Computed properties of AgTlSnCl6 (P312)

AgTlSnCl6 was derived from AgTlSnF6 (P312) by replacing F by Cl.

How was it computed?
Structure relaxed by r2SCAN in our DFT code. Also run on that structure: the hybrid HSE06 (our DFT code). Relaxed separately: PBEsol (our DFT code) and the machine-learned potential SevenNet-l3i5.

Computing times, on virtual CPUs of a shared AMD EPYC server
Method | k-points | One run
r2SCAN (our DFT code) | 5×5×5 | 61 s on 1 CPU
PBEsol (our DFT code) | 5×5×5 | 36 s on 1 CPU
LAK (VASP) | 5×5×5 | not given
TASK (GPAW) | 5×5×5 | not given
HSE06 (our DFT code) | 3×3×3 | 66 s on 1 CPU
DD-r2SCANH (VASP) | 3×3×3 | not given
SevenNet-l3i5 | n/a | under 1 s on 1 CPU
One run is the wall time to compute the 9-atom cell from scratch, at fixed geometry with those k-points, plus any analysis of its bands, orbitals and charges, which differs between methods. One run of DD-r2SCANH (VASP) leaves out the run for its permittivity.

Spin-orbit coupling is left out of the properties listed below, though the crystal holds Tl.

Where are the atoms?
Trigonal, P312 (No. 149), with a = 6.833 Å, c = 6.830 Å
Cl 6l (0.6505, 0.0322, 0.291)
Ag 1d (1/3, 2/3, 1/2)
Sn 1f (2/3, 1/3, 1/2)
Tl 1a (0, 0, 0)

Tl has 6 Cl at 3.20 Å; Ag has 6 Cl at 2.75 Å; Sn has 6 Cl at 2.46 Å.

What does the calculation predict?
Property | Method and value
Band gap (eV) | r2SCAN gives 2.03, HSE06 gives 2.94, PBEsol gives 1.44
Formation energy (eV/atom) | r2SCAN gives −1.066, PBEsol gives −0.899, SevenNet-l3i5 gives −0.907
Volume per atom (Å³) | r2SCAN gives 30.69, PBEsol gives 29.58, SevenNet-l3i5 gives 31.73
Bulk modulus (GPa) | PBEsol gives 18
Harmonic-mean electron mass (m_e) | r2SCAN gives 1.155, PBEsol gives 1.127
Harmonic-mean hole mass (m_e) | r2SCAN gives 1.88, PBEsol gives 1.51
Long-wavelength refractive index | r2SCAN gives 1.80, PBEsol gives 1.93
Shear modulus (GPa) | PBEsol gives 5
Debye temperature from elasticity (K) | PBEsol gives 122

In r2SCAN the gap is nearly direct; the valence edge is mainly Cl p and Ag d; the conduction edge is mainly Cl p and Sn s. The hybrid DD-r2SCANH in the program VASP disagrees on the band gap, giving 4.42 eV.

What is known of its stability?
At 0 K, r2SCAN finds a vibration that is very soft or unstable.